Crystal record: TaMn2B (Cmcm)

This crystal was built from TaCo2B (P21/c) by replacing Co by Mn.

How was it computed?
We optimised the atoms and lattice with plane-wave r2SCAN, keeping the symmetry. For comparison we relaxed it with PBEsol and the machine-learned potential MACE-MPA-0.

Computing times, on virtual CPUs of a shared AMD EPYC server
Method | k-points | One run
r2SCAN | 7×5×5 | 82 s on 1 CPU
PBEsol | 7×5×5 | 65 s on 1 CPU
r2SCAN (second run) | 7×5×5 | 56 s on 1 CPU
MACE-MPA-0 | n/a | under 1 s on 1 CPU
PBEsol+DMFT (w2dynamics) | 12×12×6 | not given
One run is the wall time to compute the 16-atom cell from scratch, at fixed geometry with those k-points, plus any analysis of its bands, orbitals and charges, which differs between methods. DMFT's k-points and times are for primitive cells, which can have fewer atoms, and one run covers its bands and all the iterations of its loop.

The properties listed below are for a state with no moment on Mn. The formation energy's elemental references include antiferromagnetic fcc Mn. The density of states is a broadened average over interpolated bands, and can be 20% or more from the value at the Fermi level itself.

Where are the atoms?
The crystal is orthorhombic (Cmcm). Its 16-atom cell in POSCAR format:
TaMn2B
1.0
4.6523 0 0.133
0 6.6611 0
-2.0361 0 5.5488
B Mn Ta
4 8 4
Direct
0.4586 0.25 0.1147
0.5414 0.75 0.8853
0.5414 0.75 0.3853
0.4586 0.25 0.6147
0.3008 0.0518 0.3252
0.6992 0.9482 0.6748
0.6992 0.5518 0.1748
0.3008 0.4482 0.8252
0.3008 0.0518 0.8252
0.6992 0.9482 0.1748
0.6992 0.5518 0.6748
0.3008 0.4482 0.3252
0.1108 0.75 0.5277
0.8892 0.25 0.4723
0.8892 0.25 0.9723
0.1108 0.75 0.0277

What does the calculation predict?
Formation energy (eV/atom): r2SCAN gives −0.305, PBEsol gives −0.522, MACE-MPA-0 gives −0.477
Volume per atom (Å³): r2SCAN gives 10.86, PBEsol gives 10.73, MACE-MPA-0 gives 11.21
Bulk modulus (GPa): r2SCAN gives 298, PBEsol gives 301, MACE-MPA-0 gives 260
Density of states within 0.4 eV of E_F (states/eV per atom): r2SCAN gives 0.70, PBEsol gives 0.79

It has no band gap in r2SCAN, and the states at the Fermi level are mainly Mn d. Dynamical mean-field theory (PBEsol+DMFT in w2dynamics; U = 6 eV and J = 0.76 eV on Mn d) describes the paramagnet at 600 K. Such results depend on U and J. The paramagnet is a Fermi liquid. It has a mass enhancement of 1.4 and no large unscreened d moment.

What is known of its stability?
At 0 K, PBEsol finds no imaginary vibration at the zone centre.